Relaxed structures: V3Fe

In V3Fe, every V atom was replaced by Mo, Hf or Ta. Each began in the structure of V3Fe, and the atoms and the lattice relaxed within its symmetry.

V3Fe (Pm-3n), relaxed in r2SCAN (our DFT code):
{"group": "Pm-3n", "cell": {"a": 4.615}, "sites": [["Fe", "2a", 0, 0, 0], ["V", "6c", 0, 0.5, 0.25]]}

V3Fe (Pm-3n), relaxed in AM05 (VASP):
{"group": "Pm-3n", "cell": {"a": 4.59}, "sites": [["Fe", "2a", 0, 0, 0], ["V", "6c", 0, 0.5, 0.25]]}

V3Fe (Pm-3n), relaxed in BEEF-vdW (VASP):
{"group": "Pm-3n", "cell": {"a": 4.651}, "sites": [["Fe", "2a", 0, 0, 0], ["V", "6c", 0, 0.5, 0.25]]}

V3Fe (Pm-3n), relaxed in r2SCAN+rVV10 (our DFT code):
{"group": "Pm-3n", "cell": {"a": 4.604}, "sites": [["Fe", "2a", 0, 0, 0], ["V", "6c", 0, 0.5, 0.25]]}

V3Fe (Pm-3n), relaxed in HSE06 (our DFT code):
{"group": "Pm-3n", "cell": {"a": 4.581}, "sites": [["Fe", "2a", 0, 0, 0], ["V", "6c", 0, 0.5, 0.25]]}

V3Fe (Pm-3n), relaxed in HISS (our DFT code):
{"group": "Pm-3n", "cell": {"a": 4.556}, "sites": [["Fe", "2a", 0, 0, 0], ["V", "6c", 0, 0.5, 0.25]]}

Mo3Fe (Pm-3n), spin-polarized, relaxed in PBEsol (our DFT code):
{"group": "Pm-3n", "cell": {"a": 4.849}, "sites": [["Fe", "2a", 0, 0, 0], ["Mo", "6c", 0, 0.5, 0.25]]}

Mo3Fe (Pm-3n), spin-polarized, relaxed in AM05 (VASP):
{"group": "Pm-3n", "cell": {"a": 4.84}, "sites": [["Fe", "2a", 0, 0, 0], ["Mo", "6c", 0, 0.5, 0.25]]}

Mo3Fe (Pm-3n), spin-polarized, relaxed in BEEF-vdW (VASP):
{"group": "Pm-3n", "cell": {"a": 4.917}, "sites": [["Fe", "2a", 0, 0, 0], ["Mo", "6c", 0, 0.5, 0.25]]}

Mo3Fe (Pm-3n), spin-polarized, relaxed in r2SCAN+rVV10 (our DFT code):
{"group": "Pm-3n", "cell": {"a": 4.889}, "sites": [["Fe", "2a", 0, 0, 0], ["Mo", "6c", 0, 0.5, 0.25]]}

Mo3Fe (Pm-3n), spin-polarized, relaxed in HSE06 (our DFT code):
{"group": "Pm-3n", "cell": {"a": 4.908}, "sites": [["Fe", "2a", 0, 0, 0], ["Mo", "6c", 0, 0.5, 0.25]]}

Mo3Fe (Pm-3n), spin-polarized, relaxed in HISS (our DFT code):
{"group": "Pm-3n", "cell": {"a": 4.901}, "sites": [["Fe", "2a", 0, 0, 0], ["Mo", "6c", 0, 0.5, 0.25]]}

Hf3Fe (Pm-3n), spin-polarized, not the ground state, unstable to distortion according to a learned potential, relaxed in r2SCAN (our DFT code):
{"group": "Pm-3n", "cell": {"a": 5.387}, "sites": [["Fe", "2a", 0, 0, 0], ["Hf", "6c", 0, 0.5, 0.25]]}

Hf3Fe (Pm-3n), spin-polarized, not the ground state, unstable to distortion according to a learned potential, relaxed in PBEsol (our DFT code):
{"group": "Pm-3n", "cell": {"a": 5.263}, "sites": [["Fe", "2a", 0, 0, 0], ["Hf", "6c", 0, 0.5, 0.25]]}

Hf3Fe (Pm-3n), spin-polarized, not the ground state, unstable to distortion according to a learned potential, relaxed in AM05 (VASP):
{"group": "Pm-3n", "cell": {"a": 5.25}, "sites": [["Fe", "2a", 0, 0, 0], ["Hf", "6c", 0, 0.5, 0.25]]}

Hf3Fe (Pm-3n), spin-polarized, not the ground state, unstable to distortion according to a learned potential, relaxed in r2SCAN+rVV10 (our DFT code):
{"group": "Pm-3n", "cell": {"a": 5.363}, "sites": [["Fe", "2a", 0, 0, 0], ["Hf", "6c", 0, 0.5, 0.25]]}

Hf3Fe (Pm-3n), spin-polarized, not the ground state, unstable to distortion according to a learned potential, relaxed in HSE06 (our DFT code):
{"group": "Pm-3n", "cell": {"a": 5.457}, "sites": [["Fe", "2a", 0, 0, 0], ["Hf", "6c", 0, 0.5, 0.25]]}

Hf3Fe (Pm-3n), spin-polarized, not the ground state, unstable to distortion according to a learned potential, relaxed in HISS (our DFT code):
{"group": "Pm-3n", "cell": {"a": 5.462}, "sites": [["Fe", "2a", 0, 0, 0], ["Hf", "6c", 0, 0.5, 0.25]]}

Ta3Fe (Pm-3n), relaxed in AM05 (VASP):
{"group": "Pm-3n", "cell": {"a": 5.018}, "sites": [["Fe", "2a", 0, 0, 0], ["Ta", "6c", 0, 0.5, 0.25]]}

Ta3Fe (Pm-3n), relaxed in r2SCAN+rVV10 (our DFT code):
{"group": "Pm-3n", "cell": {"a": 5.034}, "sites": [["Fe", "2a", 0, 0, 0], ["Ta", "6c", 0, 0.5, 0.25]]}

Ta3Fe (Pm-3n), relaxed in HSE06 (our DFT code):
{"group": "Pm-3n", "cell": {"a": 5.037}, "sites": [["Fe", "2a", 0, 0, 0], ["Ta", "6c", 0, 0.5, 0.25]]}

Ta3Fe (Pm-3n), relaxed in HISS (our DFT code):
{"group": "Pm-3n", "cell": {"a": 5.021}, "sites": [["Fe", "2a", 0, 0, 0], ["Ta", "6c", 0, 0.5, 0.25]]}

Mo3Fe (Pm-3n), held on the lattice of V3Fe, spin-polarized, relaxed in r2SCAN (our DFT code):
{"group": "Pm-3n", "cell": {"a": 4.615}, "sites": [["Fe", "2a", 0, 0, 0], ["Mo", "6c", 0, 0.5, 0.25]]}

Mo3Fe (Pm-3n), held on the lattice of V3Fe, spin-polarized, relaxed in PBEsol (our DFT code):
{"group": "Pm-3n", "cell": {"a": 4.59}, "sites": [["Fe", "2a", 0, 0, 0], ["Mo", "6c", 0, 0.5, 0.25]]}

Mo3Fe (Pm-3n), held on the lattice of V3Fe, spin-polarized, relaxed in AM05 (VASP):
{"group": "Pm-3n", "cell": {"a": 4.59}, "sites": [["Fe", "2a", 0, 0, 0], ["Mo", "6c", 0, 0.5, 0.25]]}

Mo3Fe (Pm-3n), held on the lattice of V3Fe, spin-polarized, relaxed in r2SCAN+rVV10 (our DFT code):
{"group": "Pm-3n", "cell": {"a": 4.604}, "sites": [["Fe", "2a", 0, 0, 0], ["Mo", "6c", 0, 0.5, 0.25]]}

Mo3Fe (Pm-3n), held on the lattice of V3Fe, spin-polarized, relaxed in HSE06 (our DFT code):
{"group": "Pm-3n", "cell": {"a": 4.581}, "sites": [["Fe", "2a", 0, 0, 0], ["Mo", "6c", 0, 0.5, 0.25]]}

Mo3Fe (Pm-3n), held on the lattice of V3Fe, spin-polarized, relaxed in HISS (our DFT code):
{"group": "Pm-3n", "cell": {"a": 4.556}, "sites": [["Fe", "2a", 0, 0, 0], ["Mo", "6c", 0, 0.5, 0.25]]}
